Relaxed structures: SnO2

In SnO2, one O atom in 16 was replaced by H, Si or Br. All runs used one cell of 24 atoms, in which the atoms and the lattice relaxed.

SnO2 (Pbcn), relaxed in BEEF-vdW (VASP):
{"group": "Pbcn", "cell": {"a": 4.801, "b": 5.846, "c": 5.326}, "sites": [["O", "8d", 0.2302, 0.107, 0.5783], ["Sn", "4c", 0, 0.1654, 0.25]]}

SnO2 (Pbcn), relaxed in r2SCAN+SOC (our DFT code):
{"group": "Pbcn", "cell": {"a": 4.731, "b": 5.743, "c": 5.238}, "sites": [["O", "8d", 0.2298, 0.1076, 0.5789], ["Sn", "4c", 0, 0.1651, 0.25]]}

H substituting for O in SnO2 (Pbcn), 1 in 16, relaxed in r2SCAN (our DFT code):
24
Lattice="-4.7621 -0.0032 -5.2541 4.7838 0.04 -5.2736 4.7465 -5.7697 0.0106" pbc="T T T"
Sn 2.389 -3.815 -9.203
Sn -0.093 -1.053 -9.149
O 3.742 -5.11 -8.365
O 3.499 -2.233 -8.314
O 1.306 -3.495 -7.47
O 1.097 -0.604 -7.515
Sn 4.767 -4.797 -6.573
Sn 2.407 -1.906 -6.587
O 3.502 -3.468 -5.664
O -1.124 -0.59 -5.689
O 3.732 -0.588 -5.665
O -1.298 -3.502 -5.646
H 1.174 -4.957 -4.873
O 1.304 -2.223 -4.852
O 5.848 -5.125 -4.838
O 6.072 -2.178 -4.818
Sn -0.009 -0.95 -3.959
Sn 2.353 -3.845 -3.945
O 3.654 -5.16 -3.043
O 3.44 -2.324 -3
O 1.268 -3.519 -2.185
O 1.111 -0.608 -2.216
Sn 4.73 -4.804 -1.347
Sn 2.347 -1.943 -1.29

H substituting for O in SnO2 (Pbcn), 1 in 16, relaxed in PBEsol (our DFT code):
24
Lattice="-4.7707 -0.001 -5.2632 4.7946 0.0396 -5.2847 4.7577 -5.7782 0.0106" pbc="T T T"
Sn 2.398 -3.828 -9.22
Sn -0.089 -1.063 -9.164
O 3.753 -5.126 -8.378
O 3.514 -2.249 -8.323
O 1.308 -3.49 -7.484
O 1.106 -0.592 -7.534
Sn 4.777 -4.796 -6.586
Sn 2.416 -1.898 -6.599
O -1.29 -3.494 -5.651
O 3.518 -3.457 -5.664
O -1.135 -0.574 -5.693
O 3.748 -0.572 -5.672
O 5.867 -5.145 -4.854
H 1.178 -4.979 -4.879
O 1.308 -2.233 -4.865
O 6.086 -2.194 -4.832
Sn 2.353 -3.857 -3.958
Sn -0.011 -0.958 -3.969
O 3.649 -5.18 -3.048
O 3.455 -2.345 -2.999
O 1.267 -3.513 -2.198
O 1.117 -0.592 -2.225
Sn 4.735 -4.8 -1.359
Sn 2.351 -1.939 -1.295

H substituting for O in SnO2 (Pbcn), 1 in 16, relaxed in BEEF-vdW (VASP):
24
Lattice="-4.8342 -0.0003 -5.3513 4.8537 0.045 -5.3689 4.8163 -5.8789 0.0158" pbc="T T T"
Sn 2.425 -3.889 -9.368
Sn -0.097 -1.08 -9.306
O 3.801 -5.208 -8.512
O 3.551 -2.277 -8.461
O 1.323 -3.56 -7.599
O 1.113 -0.613 -7.648
Sn 4.835 -4.883 -6.689
Sn 2.448 -1.935 -6.704
O 3.556 -3.522 -5.757
O -1.15 -0.594 -5.792
O 3.805 -0.58 -5.762
O -1.312 -3.564 -5.746
O 5.934 -5.224 -4.927
H 1.223 -5.032 -4.921
O 1.328 -2.257 -4.94
O 6.162 -2.224 -4.904
Sn 2.376 -3.91 -4.023
Sn -0.017 -0.967 -4.04
O 3.686 -5.259 -3.109
O 3.488 -2.376 -3.048
O 1.119 -0.608 -2.257
O 1.285 -3.584 -2.229
Sn 4.777 -4.887 -1.397
Sn 2.373 -1.977 -1.313

H substituting for O in SnO2 (Pbcn), 1 in 16, relaxed in r2SCAN+SOC (our DFT code):
24
Lattice="-4.7615 -0.0033 -5.2532 4.783 0.0399 -5.2725 4.7458 -5.771 0.0105" pbc="T T T"
Sn 2.389 -3.816 -9.202
Sn -0.093 -1.053 -9.147
O 3.742 -5.111 -8.363
O 3.498 -2.233 -8.313
O 1.306 -3.496 -7.469
O 1.097 -0.604 -7.513
Sn 4.766 -4.798 -6.572
Sn 2.406 -1.906 -6.586
O 3.501 -3.469 -5.663
O -1.123 -0.59 -5.687
O 3.731 -0.588 -5.664
O -1.3 -3.505 -5.647
H 1.174 -4.958 -4.872
O 1.304 -2.224 -4.851
O 5.848 -5.126 -4.838
O 6.07 -2.179 -4.817
Sn -0.008 -0.95 -3.958
Sn 2.353 -3.845 -3.944
O 3.653 -5.16 -3.042
O 3.44 -2.324 -2.999
O 1.266 -3.519 -2.185
O 1.112 -0.608 -2.215
Sn 4.73 -4.805 -1.346
Sn 2.346 -1.943 -1.289

Br substituting for O in SnO2 (Pbcn), 1 in 16, relaxed in r2SCAN (our DFT code):
24
Lattice="-4.9154 -0.1322 -5.4281 4.785 0.0437 -5.3109 4.7427 -5.8423 0.01" pbc="T T T"
Sn 2.174 -4.023 -9.369
Sn -0.271 -1.122 -9.302
O 3.58 -5.261 -8.469
O 3.347 -2.332 -8.531
O 1.113 -3.683 -7.629
O 1.004 -0.713 -7.647
Sn 2.336 -2.016 -6.757
Sn 4.741 -4.94 -6.697
O -1.092 -0.822 -5.874
O -1.524 -3.722 -5.821
O 3.469 -3.533 -5.795
O 3.64 -0.635 -5.755
Br 1.307 -5.406 -5.123
O 5.767 -5.219 -4.898
O 1.313 -2.263 -4.933
O 5.969 -2.297 -4.803
Sn -0.089 -1.031 -4.079
Sn 2.488 -3.598 -3.919
O 3.545 -5.207 -3.221
O 3.494 -2.248 -2.873
O 0.977 -0.688 -2.301
O 1.269 -3.575 -2.233
Sn 4.517 -4.882 -1.522
Sn 2.275 -1.953 -1.2

Br substituting for O in SnO2 (Pbcn), 1 in 16, relaxed in PBEsol (our DFT code):
24
Lattice="-4.9204 -0.1304 -5.436 4.7912 0.0364 -5.3196 4.7538 -5.8527 0.0065" pbc="T T T"
Sn 2.178 -4.037 -9.382
Sn -0.268 -1.125 -9.32
O 3.592 -5.276 -8.485
O 3.354 -2.353 -8.542
O 1.014 -0.704 -7.669
O 1.118 -3.683 -7.64
Sn 2.338 -2.02 -6.769
Sn 4.751 -4.951 -6.71
O -1.086 -0.822 -5.885
O -1.52 -3.715 -5.824
O 3.478 -3.537 -5.803
O 3.641 -0.633 -5.76
Br 1.337 -5.434 -5.156
O 5.78 -5.24 -4.91
O 1.308 -2.281 -4.946
O 5.972 -2.316 -4.815
Sn -0.088 -1.039 -4.081
Sn 2.491 -3.61 -3.927
O 3.541 -5.231 -3.222
O 3.515 -2.269 -2.87
O 0.983 -0.678 -2.307
O 1.268 -3.57 -2.24
Sn 4.521 -4.883 -1.523
Sn 2.276 -1.954 -1.204

Br substituting for O in SnO2 (Pbcn), 1 in 16, relaxed in BEEF-vdW (VASP):
24
Lattice="-4.992 -0.1355 -5.5211 4.8587 0.0417 -5.401 4.8174 -5.9544 0.0086" pbc="T T T"
Sn 2.206 -4.103 -9.529
Sn -0.273 -1.144 -9.46
O 3.401 -2.383 -8.669
O 3.64 -5.366 -8.616
O 1.13 -3.755 -7.764
O 1.021 -0.725 -7.779
Sn 2.372 -2.057 -6.87
Sn 4.815 -5.037 -6.812
O -1.11 -0.838 -5.969
O -1.544 -3.789 -5.92
O 3.52 -3.603 -5.892
O 3.696 -0.646 -5.848
Br 1.332 -5.514 -5.216
O 5.856 -5.326 -4.986
O 1.327 -2.319 -5.019
O 6.064 -2.342 -4.888
Sn -0.09 -1.054 -4.146
Sn 2.523 -3.673 -3.988
O 3.597 -5.305 -3.268
O 3.546 -2.294 -2.935
O 1.289 -3.639 -2.275
O 0.994 -0.695 -2.341
Sn 4.587 -4.976 -1.546
Sn 2.312 -1.995 -1.226

Br substituting for O in SnO2 (Pbcn), 1 in 16, relaxed in r2SCAN+SOC (our DFT code):
24
Lattice="-4.9151 -0.1321 -5.4277 4.7849 0.044 -5.3106 4.7423 -5.8418 0.0101" pbc="T T T"
Sn 2.174 -4.022 -9.368
Sn -0.272 -1.122 -9.301
O 3.579 -5.26 -8.468
O 3.347 -2.332 -8.531
O 1.113 -3.682 -7.628
O 1.004 -0.713 -7.646
Sn 2.336 -2.016 -6.757
Sn 4.741 -4.939 -6.697
O -1.092 -0.821 -5.874
O -1.524 -3.721 -5.821
O 3.469 -3.533 -5.795
O 3.64 -0.635 -5.755
Br 1.305 -5.404 -5.121
O 5.767 -5.219 -4.898
O 1.313 -2.262 -4.933
O 5.969 -2.297 -4.802
Sn -0.089 -1.032 -4.078
Sn 2.488 -3.597 -3.919
O 3.544 -5.207 -3.22
O 3.494 -2.248 -2.873
O 0.977 -0.688 -2.3
O 1.269 -3.575 -2.232
Sn 4.516 -4.882 -1.522
Sn 2.275 -1.952 -1.2
